Relaxed structures: Y6SiTe3S2

One point defect at a time was put into Y6SiTe3S2: S vacancy; Y vacancy (site 2 of 2); Si-on-Te antisite (site 2 of 2). The perfect cell has 36 atoms. Its lattice was held, and the atoms relaxed.

A neutral S vacancy in Y6SiTe3S2 (C2/m), 36-atom cell, relaxed in r2SCAN:
35
Lattice="-1.1958 -6.1783 -7.036 -1.1958 6.1783 -7.036 9.5092 0 -7.0374" pbc="T T T"
Y 7.137 -4.139 -15.554
Y 3.593 -2.05 -15.586
Y -0.045 0.036 -15.587
Y 7.107 0.007 -15.551
Y 3.55 2.047 -15.551
Y 7.142 4.135 -15.555
S 8.31 -2.058 -14.073
Si -2.382 -0.007 -14.069
Si 4.735 -0.007 -14.076
S 8.309 2.057 -14.068
Y 5.916 -2.044 -12.591
Y 2.399 0.036 -12.558
Y 5.921 2.04 -12.593
Te 7.127 -4.108 -10.555
Te 3.557 -2.067 -10.554
Te 7.127 0.003 -10.555
Te 3.557 2.073 -10.565
Te -0.008 4.111 -10.555
Te 7.127 4.108 -10.555
Te 3.566 6.171 -10.563
Te -0.007 -4.105 -10.544
Te -0.017 -0.007 -10.546
Y 1.164 2.01 -8.556
Y 1.2 -2.044 -8.516
Y 4.724 -0.003 -8.519
S 2.373 -4.118 -7.036
S 5.944 -2.058 -7.038
Si 2.373 0.017 -7.036
S 5.946 2.057 -7.043
Y -0.001 -4.131 -5.558
Y 3.545 -2.044 -5.557
Y 0.021 -0.003 -5.554
Y 7.147 0.007 -5.56
Y 3.581 2.01 -5.517
Y -0.044 4.129 -5.523

A neutral S vacancy in Y6SiTe3S2 (C2/m), 36-atom cell, relaxed in PBEsol:
35
Lattice="-1.1766 -6.0781 -6.9654 -1.1766 6.0781 -6.9654 9.3584 0 -6.9671" pbc="T T T"
Te 5.838 -2.022 -17.415
Te 5.838 2.018 -17.415
Y 7.012 -4.051 -15.402
Y 3.535 -2.032 -15.437
Y -0.029 0.042 -15.433
Y 7.02 0.004 -15.394
Y 3.485 2.035 -15.402
Y 7.014 4.048 -15.407
S 8.18 -2.027 -13.931
Si 4.661 -0.007 -13.934
Y 5.838 -2.03 -12.457
Y 5.84 2.027 -12.462
Y 2.346 0.042 -12.43
Te 3.504 2.027 -10.458
Te 3.511 6.069 -10.454
Te -0.01 -4.052 -10.439
Te 3.501 -2.019 -10.449
Te -0.017 -0.009 -10.444
Te 7.014 0.005 -10.449
Y 1.134 1.987 -8.482
Y 1.168 -2.029 -8.439
Y 4.674 -0.003 -8.434
S 2.335 -4.051 -6.966
S 5.848 -2.027 -6.968
Si 2.335 0.018 -6.966
S -1.177 2.027 -6.962
S 5.847 2.027 -6.97
Si -1.167 6.071 -6.963
Y 0.008 -4.043 -5.495
Y 3.502 -2.029 -5.493
Y -0.004 -0.004 -5.498
Y 7.009 0.004 -5.505
Y 3.537 1.987 -5.45
Y -0.042 4.046 -5.46
Te 1.169 -2.019 -3.483

A neutral Y vacancy (site 2 of 2) in Y6SiTe3S2 (C2/m), 36-atom cell, relaxed in r2SCAN:
35
Lattice="-1.1958 -6.1783 -7.036 -1.1958 6.1783 -7.036 9.5092 0 -7.0374" pbc="T T T"
Si 7.12 -0.001 -21.076
Y -0.064 -0.011 -15.566
Y 7.078 0.051 -15.631
Y 3.637 2.035 -15.636
Y 7.134 4.114 -15.61
Y 7.156 -4.141 -15.525
Y 3.562 -2.048 -15.545
S 8.269 -1.98 -14.129
Si 4.739 -0.006 -14.072
S 4.76 -4.125 -14.047
S 1.157 -2.051 -14.049
Y 5.945 -2.032 -12.558
Y 2.371 0.04 -12.575
Y 5.916 2.044 -12.603
Te 7.19 -4.092 -10.612
Te 3.55 -2.055 -10.554
Te -0.009 4.08 -10.55
Te 3.548 6.154 -10.554
Te -0.017 -4.121 -10.54
Te -0.018 0.005 -10.547
Te 7.118 0.029 -10.54
Te 3.572 2.065 -10.546
Te 7.109 4.082 -10.54
Y 1.177 2.024 -8.556
Y 1.168 -2.044 -8.521
Y 4.725 -0.003 -8.511
S 2.456 -4.124 -7.118
S 5.935 -2.054 -7.039
Si 2.361 -0.01 -7.015
S -1.185 2.05 -7.026
Y 3.53 -2.081 -5.539
Y 0.007 -0.037 -5.513
Y 7.163 -0.004 -5.512
Y 3.556 2.037 -5.523
Y -0.036 4.147 -5.501

A neutral Y vacancy (site 2 of 2) in Y6SiTe3S2 (C2/m), 36-atom cell, relaxed in PBEsol:
35
Lattice="-1.1766 -6.0781 -6.9654 -1.1766 6.0781 -6.9654 9.3584 0 -6.9671" pbc="T T T"
Y 6.988 0.042 -15.467
Y 3.573 2.018 -15.495
Y 7.025 -4.055 -15.376
Y 3.495 -2.036 -15.397
Y -0.042 -0.022 -15.416
Y 7.028 4.06 -15.442
S 8.151 -1.969 -13.966
S 4.679 -4.056 -13.903
S 1.141 -2.026 -13.913
Si -2.33 0.033 -13.864
Si 4.661 -0.005 -13.931
Y 2.303 0.03 -12.454
Y 5.835 2.03 -12.47
Y 5.855 -2.021 -12.425
Te 7.111 -4.03 -10.508
Te -0.031 0.021 -10.453
Te -0.02 4.006 -10.466
Te 3.491 -2.003 -10.445
Te 7.004 0.031 -10.437
Te 3.515 2.013 -10.443
Te 6.996 4.027 -10.433
Te 3.488 6.05 -10.448
Y 1.147 2.014 -8.475
Y 1.134 -2.027 -8.446
Y 4.68 -0.002 -8.425
S 2.402 -4.055 -7.042
S 5.845 -2.024 -6.97
S -1.171 2.019 -6.96
Si 2.325 -0.009 -6.948
Y 3.488 -2.063 -5.481
Y -0.017 -0.029 -5.461
Y 7.026 0.001 -5.452
Y 3.509 2.024 -5.46
Y -0.021 4.054 -5.444
Te 1.158 2.008 -3.47

A neutral Si-on-Te antisite (site 2 of 2) in Y6SiTe3S2 (C2/m), 36-atom cell, relaxed in r2SCAN:
36
Lattice="-1.1958 -6.1783 -7.036 -1.1958 6.1783 -7.036 9.5092 0 -7.0374" pbc="T T T"
Te 5.905 -2.056 -17.573
Y 7.311 -4.156 -15.733
Y 7.107 0.009 -15.556
Y 3.573 2.045 -15.572
Y 7.139 4.124 -15.561
Y 3.559 -2.057 -15.542
S 1.168 -2.029 -14.081
Si 4.745 0.001 -14.073
S 8.311 2.057 -14.049
Y 5.932 -2.057 -12.604
Y 2.383 0.009 -12.59
Y 5.917 2.045 -12.574
Si -0.009 -4.086 -10.554
Te 7.138 -4.114 -10.567
Te 3.585 -2.056 -10.573
Te -0.009 0.059 -10.554
Te -0.009 4.069 -10.554
Te 3.593 6.155 -10.562
Te 7.093 -0.023 -10.548
Te 3.548 2.064 -10.543
Y 1.092 -6.037 -8.709
Y 1.121 -2.147 -8.68
Y 4.715 0.008 -8.505
Y 1.194 2.045 -8.488
S 2.375 -4.121 -7.061
Si 2.342 -0.047 -7.051
S 5.941 -2.057 -7.037
S -1.187 -2.029 -7.028
S 5.941 2.053 -7.037
Si -1.165 6.132 -7.021
Y -0.017 -4.133 -5.584
Y 7.167 0.008 -5.569
Y 3.547 -2.054 -5.549
Y 0.085 0.141 -5.364
Y 3.375 2.023 -5.377
Y 0.056 4.032 -5.393

A neutral Si-on-Te antisite (site 2 of 2) in Y6SiTe3S2 (C2/m), 36-atom cell, relaxed in PBEsol:
36
Lattice="-1.1766 -6.0781 -6.9654 -1.1766 6.0781 -6.9654 9.3584 0 -6.9671" pbc="T T T"
Te 5.812 -2.008 -17.39
Te 5.849 2.014 -17.424
Y 7.168 -4.074 -15.559
Y 3.488 -2.043 -15.393
Y 7.026 0.01 -15.397
Y 3.5 2.033 -15.427
Y 7.016 4.039 -15.41
S 1.14 -1.993 -13.941
Si 4.67 0.003 -13.932
S 8.184 2.027 -13.901
S 4.67 4.048 -13.932
Y 5.853 -2.043 -12.47
Y 2.315 0.01 -12.466
Y 5.84 2.033 -12.437
Te 3.528 -2.008 -10.474
Te 3.535 6.054 -10.457
Si -0.009 -4.031 -10.448
Te 6.982 -0.024 -10.442
Te -0.009 0.059 -10.448
Te 3.491 2.014 -10.44
Te -0.009 4.016 -10.448
Y 1.101 -5.958 -8.603
Y 1.106 -2.113 -8.59
Y 4.663 0.003 -8.42
Y 1.162 2.033 -8.412
S 2.333 -4.051 -6.997
S -1.158 -1.993 -6.956
Si 2.304 -0.044 -6.984
S 5.847 2.021 -6.967
Si -1.146 6.034 -6.948
Y -0.004 -4.045 -5.52
Y 3.501 -2.039 -5.489
Y 7.03 0.003 -5.513
Y 0.058 0.12 -5.328
Y 3.349 2.004 -5.339
Y 0.053 3.965 -5.341
